GaBAl6N4As4 (P1)

GaBAl6N4As4 was built from GaAl3N2As2 (Cm; itself made from AlN by substitution) by replacing 50% of the Ga by B in an ordered pattern.

r2SCAN: meta-GGA DFT (VASP), gave the structure
HSE06: hybrid DFT (VASP), at the r2SCAN geometry
PBEsol: plane-wave DFT (VASP), relaxed for itself

Computing times, on virtual CPUs of a shared AMD EPYC server
Method | k-points | One run
r2SCAN (VASP) | 6×6×5 | 2.6 min on 12 CPUs
PBEsol (VASP) | 6×6×5 | 3.3 min on 6 CPUs
rMS-RPBEl (VASP) | 6×6×5 | 5 min on 6 CPUs
HSE06 (VASP) | 6×6×6 | 1.8 h on 16 CPUs
One run is the wall time to compute the 16-atom cell from scratch, at fixed geometry with those k-points, plus any analysis of its bands, orbitals and charges, which differs between methods. HSE06 (VASP) takes its exact exchange from every second k-point along each axis.

The density of states is a broadened average over interpolated bands, and can be 20% or more from the value at the Fermi level itself.

The crystal is triclinic (P1). Its primitive cell in extended XYZ format, in Å:
16
Lattice="5.5987 3.0246 -1.7396 5.6654 -2.9615 1.7533 0.0581 -6.002 -3.5205" pbc="T T T"
N 1.966 -1.009 -1.768
N 7.644 -3.962 -3.491
N 5.13 0.844 -1.762
N 5.11 -4.943 -1.731
Al 2.494 -1.69 0.003
Al 8.19 -4.663 -1.754
Al 8.767 -2.347 -0.065
Al 3.131 -5.294 -1.712
Al 5.717 -4.166 -0.032
Al 5.691 -4.163 -3.46
B 5.614 -0.669 -1.738
Ga 5.775 -6.815 -1.773
As 4.915 -1.788 -3.316
As 4.87 -1.81 -0.167
As 7.709 -0.997 -1.733
As 2.448 -4.069 -3.561

Property | Method and value
Band gap (eV) | r2SCAN gives 0.30, HSE06 gives 0.66, PBEsol gives 0.00
Formation energy (eV/atom) | r2SCAN gives −0.659, PBEsol gives −0.551
Volume per atom (Å³) | r2SCAN gives 14.80, PBEsol gives 14.76
Density of states within 0.4 eV of E_F (states/eV per atom) | PBEsol gives 0.05

In r2SCAN the valence edge is mainly As p.

At 0 K, the machine-learned potential MACE-MPA-0 finds no imaginary vibration in a supercell of 64 atoms.